Relaxed structures from a DFT study of InP (F-43m) with Be on 3.12% of the In sites (6.1×10²⁰ cm⁻³); periodic array of neutral dopants, at the undoped r2SCAN+rVV10 lattice

They can include metastable forms, forms that only their symmetry keeps from distorting, and reference structures, such as a clean host or a free molecule. Many lattices were held, and may come from another functional.

A doped cell (1 Be, 31 In and 32 P atoms), relaxed in r2SCAN on the undoped crystal's lattice:
64
Lattice="11.7714 0 0 0 11.7714 0 0 0 11.7714" pbc="T T T"
Be 0 0 0
In 5.886 0 0
In 2.873 2.873 0.024
In 0 5.886 0
In 5.886 5.886 -0.001
In 8.899 8.899 0.025
P 1.306 1.306 1.306
P 10.466 10.465 1.306
P 7.367 1.469 1.469
P 4.39 4.39 1.456
P 10.303 4.404 1.469
P 1.469 7.367 1.469
P 7.382 7.382 1.455
P 4.404 10.302 1.469
In 2.873 0.025 2.873
In 0.025 2.872 2.873
In 5.882 2.936 2.936
In 2.936 5.882 2.936
In 8.835 5.889 2.936
In 5.889 8.835 2.936
In 11.747 8.899 2.873
In 8.899 11.746 2.873
P 4.389 1.456 4.389
P 10.302 1.469 4.404
P 1.456 4.389 4.389
P 7.359 4.412 4.412
P 4.412 7.359 4.412
P 10.316 7.382 4.389
P 1.469 10.302 4.405
P 7.382 10.315 4.389
In 0 0 5.885
In 5.886 0 5.886
In 2.936 2.936 5.882
In 8.835 2.936 5.889
In 0.001 5.886 5.885
In 5.886 5.886 5.886
In 2.936 8.835 5.889
In 8.835 8.835 5.882
P 1.469 1.469 7.367
P 7.382 1.456 7.382
P 4.412 4.412 7.359
P 10.315 4.39 7.382
P 1.456 7.382 7.382
P 7.359 7.359 7.36
P 4.39 10.316 7.382
P 10.302 10.302 7.367
In 5.889 2.936 8.835
In 2.936 5.89 8.835
In 8.835 5.882 8.836
In 5.882 8.835 8.835
In 8.899 0.025 8.899
In 11.747 2.873 8.898
In 0.025 8.899 8.899
In 2.873 11.747 8.899
P 4.405 1.469 10.302
P 1.469 4.405 10.302
P 7.382 4.389 10.316
P 4.389 7.382 10.315
P 10.302 7.367 10.302
P 7.367 10.302 10.302
P 10.466 1.306 10.465
P 1.306 10.466 10.465
In 8.899 2.872 11.746
In 2.872 8.899 11.746
